Tetragonal Hg4SSe2Te from first principles

Hg4SSe2Te was derived from Pb4SSe2Te (P4/mmm; itself made from Pb4SSe3 by substitution) by replacing Pb by Hg.

How was it computed?
We optimised the atoms and lattice with plane-wave r2SCAN in VASP, keeping the symmetry. For comparison we relaxed it with PBEsol (VASP) and the machine-learned potential PET-OMat-S.

Computing times, on virtual CPUs of a shared Intel Xeon server
Method | k-points | One run
r2SCAN (VASP) | 9×9×3 | not given
r2SCAN (GPAW) | 9×9×3 | 1.7 min on 8 CPUs
PBEsol (VASP) | 9×9×3 | not given
revTPSS (VASP) | 9×9×3 | not given
HSE06 (VASP) | 5×5×2 | not given
PET-OMat-S | n/a | under 1 s on 1 CPU
One run is the wall time to compute the 8-atom cell from scratch, at fixed geometry with those k-points, plus any analysis of its bands, orbitals and charges, which differs between methods.

A machine-learned potential finds that this structure, once disturbed, distorts and gains at least 84 meV per atom. The formation energy's elemental references include the S8 molecule. The density of states is a broadened average over interpolated bands, and can be 20% or more from the value at the Fermi level itself.

Where are the atoms?
Tetragonal, P4/mmm (No. 123), with a = 4.126 Å, c = 11.539 Å
S 1b (0, 0, 1/2)
Se 2h (1/2, 1/2, 0.2677)
Te 1a (0, 0, 0)
Hg 2g (0, 0, 0.2676), 1c (1/2, 1/2, 0), 1d (1/2, 1/2, 1/2)

What is known of its stability?
At 0 K, PBEsol finds no imaginary vibration at the zone centre, though PET-OMat-S finds a vibration that is very soft or unstable.

What does the calculation predict?
Property | Method and value
Formation energy (eV/atom) | r2SCAN gives −0.063, PBEsol gives −0.066, PET-OMat-S gives 0.001
Volume per atom (Å³) | r2SCAN gives 24.55, PBEsol gives 23.57, PET-OMat-S gives 25.31
Bulk modulus (GPa) | PBEsol gives 65, PET-OMat-S gives 48
Density of states at E_F (states/eV per atom) | r2SCAN gives 0.53, PBEsol gives 0.52
Shear modulus (GPa) | PBEsol gives 20, PET-OMat-S gives 18

It has no band gap in r2SCAN. In GPAW, r2SCAN gives a formation energy of −0.113 eV/atom. Local-orbital BLYP in the program SIESTA disagrees on the volume per atom, giving 27.14 Å³.